Computed properties of HfIn2Sn (I-4m2)

HfIn2Sn was modelled from ZrIn2Al (I-4m2) by replacing Zr by Hf, then replacing Al by Sn.

Method
Structure relaxed by r2SCAN in our DFT code. Also run on that structure: RPA@r2SCAN (VASP). Relaxed separately: the hybrid HSE06 (our DFT code) and PBEsol (our DFT code).

Computing times, on virtual CPUs of a shared AMD EPYC server
Method | k-points | One run
r2SCAN (our DFT code) | 9×9×9 | 43 s on 1 CPU
PBEsol (our DFT code) | 9×9×9 | 29 s on 1 CPU
r2SCAN+SOC (our DFT code) | 9×9×9 | 1.8 min on 1 CPU
OFR2 (VASP) | 9×9×9 | not given
HISS (our DFT code) | 7×7×7 | 40 s on 4 CPUs
HSE06 (our DFT code) | 7×7×7 | 40 s on 4 CPUs
RPA@r2SCAN (VASP) | n/a | not given
One run is the wall time to compute the 4-atom cell from scratch, at fixed geometry with those k-points, plus any analysis of its bands, orbitals and charges, which differs between methods. The RPA's time for a cell covers about twenty starts of its program, on the primitive cell and several k-meshes, which count as one run.

The RPA's numerical error is about 5 meV per atom in a crystal with a clear gap and 15 in one without, or at times three times that, so it doesn't resolve smaller differences. HSE06 tends to make a metal's bands too wide and its moments too large, so a GGA is often nearer to measurement. The density of states is a broadened average over interpolated bands, and can be 20% or more from the value at the Fermi level itself.

Structure
{"space_group": "I-4m2 (No. 119)", "abc_angstrom": [4.333, 4.333, 9.551], "angles": [90, 90, 90], "sites": [["Sn", "2d", 0.5, 0, 0.25], ["Hf", "2a", 0, 0, 0], ["In", "2b", 0, 0, 0.5], ["In", "2c", 0, 0.5, 0.25]]}

Properties
Property | Method and value
Formation energy (eV/atom) | r2SCAN gives −0.113, HSE06 gives −0.115, PBEsol gives −0.146, RPA@r2SCAN gives −0.092
Volume per atom (Å³) | r2SCAN gives 22.42, HSE06 gives 22.42, PBEsol gives 21.94
Bulk modulus (GPa) | HSE06 gives 83, PBEsol gives 85
Density of states at E_F (states/eV per atom) | r2SCAN gives 0.34, HSE06 gives 0.31, PBEsol gives 0.37
Shear modulus (GPa) | HSE06 gives 34, PBEsol gives 35
Debye temperature from elasticity (K) | HSE06 gives 222, PBEsol gives 222
Highest phonon at Γ (cm⁻¹) | r2SCAN gives 147, HSE06 gives 149, PBEsol gives 150

It has no band gap in r2SCAN, and the states at the Fermi level are mainly Hf d and In p. It has none in HISS or HSE06 either.

Stability
At 0 K, r2SCAN finds no imaginary vibration at the zone centre.